Relaxed structures: TaMoCo6

Biaxial strain was applied to TaMoCo6 in the (001) plane. Positive strain is tensile. The atoms and the rest of the lattice relaxed, so that the only stress is the imposed one.

TaMoCo6 (P4/mmm), +1.5% biaxial strain in the (001) plane, spin-polarized, relaxed in PBE (VASP):
{"group": "P4/mmm", "cell": {"a": 3.663, "c": 7.122}, "sites": [["Co", "1c", 0.5, 0.5, 0], ["Co", "1d", 0.5, 0.5, 0.5], ["Co", "4i", 0, 0.5, 0.2569], ["Mo", "1b", 0, 0, 0.5], ["Ta", "1a", 0, 0, 0]]}

TaMoCo6 (P4/mmm), +3% biaxial strain in the (001) plane, spin-polarized, relaxed in PBE (VASP):
{"group": "P4/mmm", "cell": {"a": 3.717, "c": 7.02}, "sites": [["Co", "1c", 0.5, 0.5, 0], ["Co", "1d", 0.5, 0.5, 0.5], ["Co", "4i", 0, 0.5, 0.2573], ["Mo", "1b", 0, 0, 0.5], ["Ta", "1a", 0, 0, 0]]}

TaMoCo6 (P4/mmm), +4.5% biaxial strain in the (001) plane, spin-polarized, relaxed in PBE (VASP):
{"group": "P4/mmm", "cell": {"a": 3.772, "c": 6.918}, "sites": [["Co", "1c", 0.5, 0.5, 0], ["Co", "1d", 0.5, 0.5, 0.5], ["Co", "4i", 0, 0.5, 0.2576], ["Mo", "1b", 0, 0, 0.5], ["Ta", "1a", 0, 0, 0]]}

TaMoCo6 (P4/mmm), +4.5% biaxial strain in the (001) plane, other dimensions held, spin-polarized, relaxed in PBE (VASP):
{"group": "P4/mmm", "cell": {"a": 3.772, "c": 7.222}, "sites": [["Co", "1c", 0.5, 0.5, 0], ["Co", "1d", 0.5, 0.5, 0.5], ["Co", "4i", 0, 0.5, 0.258], ["Mo", "1b", 0, 0, 0.5], ["Ta", "1a", 0, 0, 0]]}
